Relaxed structures: ZrTaC2

The amount of W in ZrTaC2 was varied, by putting it in place of one Ta atom in cells of 64, 32 and 16 atoms. In each cell the atoms and the lattice relaxed.

W substituting for Ta in ZrTaC2 (R-3m), 6.25% W, relaxed in PBEsol (our DFT code):
{"group": "R-3m", "cell": {"a": 12.826, "c": 15.786}, "sites": [["C", "6c", 0, 0, 0.2542], ["C", "18h", 0.0008, 0.5004, 0.7452], ["C", "18h", 0.0833, 0.1665, 0.9212], ["C", "18h", 0.0834, 0.1668, 0.412], ["C", "36i", 0.0002, 0.2498, 0.2548], ["Ta", "9e", 0, 0.5, 0], ["Ta", "18f", 0, 0.2486, 0], ["Ta", "18h", 0.0834, 0.1667, 0.6667], ["W", "3a", 0, 0, 0], ["Zr", "3b", 0, 0, 0.5], ["Zr", "9d", 0, 0.5, 0.5], ["Zr", "18g", 0, 0.2502, 0.5], ["Zr", "18h", 0.083, 0.1659, 0.1659]]}

W substituting for Ta in ZrTaC2 (R-3m), 6.25% W, relaxed in r2SCAN (our DFT code):
{"group": "R-3m", "cell": {"a": 12.914, "c": 15.899}, "sites": [["C", "6c", 0, 0, 0.2547], ["C", "18h", 0.0008, 0.5004, 0.7451], ["C", "18h", 0.0834, 0.1669, 0.4118], ["C", "18h", 0.0837, 0.1674, 0.921], ["C", "36i", 0.0003, 0.2498, 0.2551], ["Ta", "9e", 0, 0.5, 0], ["Ta", "18f", 0, 0.2477, 0], ["Ta", "18h", 0.0835, 0.167, 0.6668], ["W", "3a", 0, 0, 0], ["Zr", "3b", 0, 0, 0.5], ["Zr", "9d", 0, 0.5, 0.5], ["Zr", "18g", 0, 0.2504, 0.5], ["Zr", "18h", 0.0828, 0.1656, 0.1655]]}

W substituting for Ta in ZrTaC2 (R-3m), 12.5% W, relaxed in PBEsol (our DFT code):
{"group": "R-3m", "cell": {"a": 6.405, "c": 31.557}, "sites": [["C", "6c", 0, 0, 0.1271], ["C", "6c", 0, 0, 0.3726], ["C", "18h", 0.0002, 0.5001, 0.8728], ["C", "18h", 0.0026, 0.5013, 0.6277], ["Ta", "3b", 0, 0, 0.5], ["Ta", "9d", 0, 0.5, 0.5], ["Ta", "9e", 0, 0.5, 0], ["W", "3a", 0, 0, 0], ["Zr", "6c", 0, 0, 0.2506], ["Zr", "18h", 0.0005, 0.5002, 0.7498]]}

W substituting for Ta in ZrTaC2 (R-3m), 12.5% W, relaxed in r2SCAN (our DFT code):
{"group": "R-3m", "cell": {"a": 6.448, "c": 31.774}, "sites": [["C", "6c", 0, 0, 0.1276], ["C", "6c", 0, 0, 0.3728], ["C", "18h", 0.0002, 0.5001, 0.3727], ["C", "18h", 0.0022, 0.5011, 0.1277], ["Ta", "3a", 0, 0, 0], ["Ta", "9d", 0, 0.5, 0.5], ["Ta", "9e", 0, 0.5, 0], ["W", "3b", 0, 0, 0.5], ["Zr", "6c", 0, 0, 0.2494], ["Zr", "18h", 0.0006, 0.5003, 0.2498]]}

W substituting for Ta in ZrTaC2 (R-3m), 25% W, relaxed in PBEsol (our DFT code):
{"group": "R-3m", "cell": {"a": 6.392, "c": 15.761}, "sites": [["C", "6c", 0, 0, 0.2454], ["C", "18h", 0.0022, 0.5011, 0.2449], ["Ta", "9d", 0, 0.5, 0.5], ["W", "3b", 0, 0, 0.5], ["Zr", "3a", 0, 0, 0], ["Zr", "9e", 0, 0.5, 0]]}

W substituting for Ta in ZrTaC2 (R-3m), 25% W, relaxed in PBE (GPAW):
{"group": "R-3m", "cell": {"a": 6.442, "c": 15.872}, "sites": [["C", "6c", 0, 0, 0.2543], ["C", "18h", 0.0022, 0.5011, 0.7452], ["Ta", "9e", 0, 0.5, 0], ["W", "3a", 0, 0, 0], ["Zr", "3b", 0, 0, 0.5], ["Zr", "9d", 0, 0.5, 0.5]]}

W substituting for Ta in ZrTaC2 (R-3m), 25% W, relaxed in r2SCAN (our DFT code):
{"group": "R-3m", "cell": {"a": 6.434, "c": 15.871}, "sites": [["C", "6c", 0, 0, 0.2452], ["C", "18h", 0.0018, 0.5009, 0.2448], ["Ta", "9d", 0, 0.5, 0.5], ["W", "3b", 0, 0, 0.5], ["Zr", "3a", 0, 0, 0], ["Zr", "9e", 0, 0.5, 0]]}
